Relaxed structures: Al2NP

A uniaxial stress strained Al2NP along [11-20]. Positive strain is tensile. Indices refer to the conventional cell of the ordered crystal (R3m). The atoms and the rest of the lattice relaxed, so that the only stress is the imposed one.

Al2NP (R3m), -0.5% uniaxial strain along [11-20], relaxed in PBE+D3(BJ) (VASP):
{"group": "Cm", "cell": {"a": 5.978, "b": 3.425, "c": 6.129, "beta": 109.17}, "sites": [["Al", "2a", 0.4261, 0, 0.4426], ["Al", "2a", 0.4531, 0.5, 0.0258], ["N", "2a", 0.063, 0, 0.3539], ["P", "2a", 0.0604, 0.5, 0.8453]]}

Al2NP (R3m), +0.5% uniaxial strain along [11-20], relaxed in PBE+D3(BJ) (VASP):
{"group": "Cm", "cell": {"a": 5.947, "b": 3.46, "c": 6.107, "beta": 108.73}, "sites": [["Al", "2a", 0.0459, 0, 0.9744], ["Al", "2a", 0.0744, 0.5, 0.5576], ["N", "2a", 0.437, 0.5, 0.6461], ["P", "2a", 0.44, 0, 0.1544]]}

Al2NP (R3m), +1% uniaxial strain along [11-20], relaxed in PBE+D3(BJ) (VASP):
{"group": "Cm", "cell": {"a": 5.938, "b": 3.477, "c": 6.096, "beta": 108.56}, "sites": [["Al", "2a", 0.0456, 0, 0.9746], ["Al", "2a", 0.0747, 0.5, 0.5577], ["N", "2a", 0.437, 0.5, 0.646], ["P", "2a", 0.4401, 0, 0.1541]]}

Al2NP (R3m), +1% uniaxial strain along [11-20], other dimensions held, relaxed in PBE+D3(BJ) (VASP):
{"group": "Cm", "cell": {"a": 5.962, "b": 3.477, "c": 6.118, "beta": 108.96}, "sites": [["Al", "2a", 0.0461, 0, 0.9749], ["Al", "2a", 0.0739, 0.5, 0.5575], ["N", "2a", 0.4367, 0.5, 0.6463], ["P", "2a", 0.4406, 0, 0.1538]]}
